Relaxed structures: In2ScAlN4

Films of In2ScAlN4 with (010) faces were cut to different thicknesses. Each has the bulk's composition, and bare surfaces. Indices refer to the conventional cell of the ordered crystal (Cm). On the hexagonal axes of the simpler crystal in which Al and Sc aren't told apart, (010) is of the type {11-20}. The in-plane lattice was held at the bulk's, and all atoms relaxed.

The (010) surface of In2ScAlN4 (Cm), 3.4 Å film, relaxed in PBE:
16
Lattice="11.0225 0 0 -0.0089 6.0132 0 0 0 14.7178" pbc="T T F"
N 3.658 0.894 5.984
Sc 5.64 0.852 6.347
In 2.534 5.248 6.53
N 6.271 5.024 6.746
N 9.042 0.982 6.844
N 0.487 5.139 6.851
Al 10.819 0.77 7.124
In 8.248 5.144 7.327
In 2.742 2.138 7.391
Al 5.303 3.776 7.594
N 6.003 2.133 7.866
N 3.526 3.989 7.874
N 0.764 2.017 7.972
In 8.05 2.242 8.188
Sc 0.124 3.859 8.371
N 9.165 3.9 8.733

The (010) surface of In2ScAlN4 (Cm), 5.2 Å film, relaxed in PBE:
24
Lattice="11.0225 0 0 -0.0089 6.0132 0 0 0 16.4356" pbc="T T F"
N 9.112 0.983 6.438
N 3.582 1.065 6.417
Sc 5.545 0.988 6.506
N 0.606 5.059 6.565
In 8.131 5.14 6.603
In 2.687 5.21 6.589
N 6.048 5.028 6.677
Al 10.878 0.683 6.823
N 0.559 1.784 8.218
In 2.815 1.994 8.218
In 8.286 1.999 8.218
N 6.084 2.144 8.218
Sc 0.068 3.894 8.218
N 3.559 4.015 8.218
Al 5.51 4.02 8.218
N 9.02 4.001 8.218
Al 10.878 0.683 9.612
N 6.048 5.028 9.759
In 8.131 5.14 9.833
In 2.687 5.21 9.847
Sc 5.545 0.988 9.93
N 0.606 5.059 9.87
N 9.112 0.983 9.998
N 3.582 1.065 10.019

The (010) surface of In2ScAlN4 (Cm), 6.9 Å film, relaxed in PBE:
32
Lattice="11.0225 0 0 -0.0089 6.0132 0 0 0 18.1534" pbc="T T F"
N 3.58 1.039 6.322
Sc 5.551 0.996 6.423
N 9.121 0.987 6.455
In 2.685 5.194 6.615
N 0.607 5.083 6.688
In 8.149 5.159 6.721
N 6.064 5.087 6.782
Al 10.865 0.696 6.945
In 2.755 1.986 8.052
N 6.069 2.131 8.116
In 8.264 2.019 8.151
N 3.554 3.988 8.179
Al 5.5 3.977 8.192
N 0.544 1.827 8.254
Sc 0.053 3.931 8.295
N 9.015 4.005 8.278
Sc 5.568 0.925 9.859
N 3.508 0.999 9.875
N 6.051 4.834 9.899
N 9.069 0.981 9.975
Al 11.016 0.97 9.962
In 2.749 5.026 10.002
N 0.553 5.137 10.037
In 8.262 4.993 10.101
Al 5.349 3.702 11.208
N 0.558 2.081 11.371
In 2.642 2.152 11.432
N 6.123 2.077 11.465
In 8.201 2.187 11.538
Sc 0.036 4.003 11.731
N 3.606 3.993 11.698
N 9.087 4.046 11.831

The (010) surface of In2ScAlN4 (Cm), 8.6 Å film, relaxed in PBE:
40
Lattice="11.0225 0 0 -0.0089 6.0132 0 0 0 19.8712" pbc="T T F"
N 9.132 0.998 6.437
N 3.585 1.071 6.363
Sc 5.55 1.016 6.483
N 0.627 5.111 6.619
In 2.705 5.214 6.595
In 8.138 5.172 6.64
N 6.059 5.095 6.813
Al 10.873 0.706 6.939
In 2.769 1.984 8.125
In 8.265 2 8.159
N 6.068 2.142 8.194
Sc 0.047 3.925 8.191
N 3.553 3.992 8.164
N 9.011 3.994 8.182
N 0.546 1.82 8.294
Al 5.493 3.999 8.256
Al 11.016 0.897 9.936
N 3.49 1.019 9.936
Sc 5.542 0.997 9.936
N 9.063 0.965 9.936
N 5.992 4.861 9.936
In 2.759 5.01 9.936
In 8.197 4.975 9.936
N 0.55 5.057 9.936
N 0.546 1.82 11.577
Al 5.493 3.999 11.615
In 2.769 1.984 11.746
In 8.265 2 11.713
N 6.068 2.142 11.677
Sc 0.047 3.925 11.68
N 3.553 3.992 11.707
N 9.011 3.994 11.689
Al 10.873 0.706 12.932
N 6.059 5.095 13.058
In 8.138 5.172 13.232
N 0.627 5.111 13.252
In 2.705 5.214 13.276
Sc 5.55 1.016 13.388
N 9.132 0.998 13.435
N 3.585 1.071 13.508
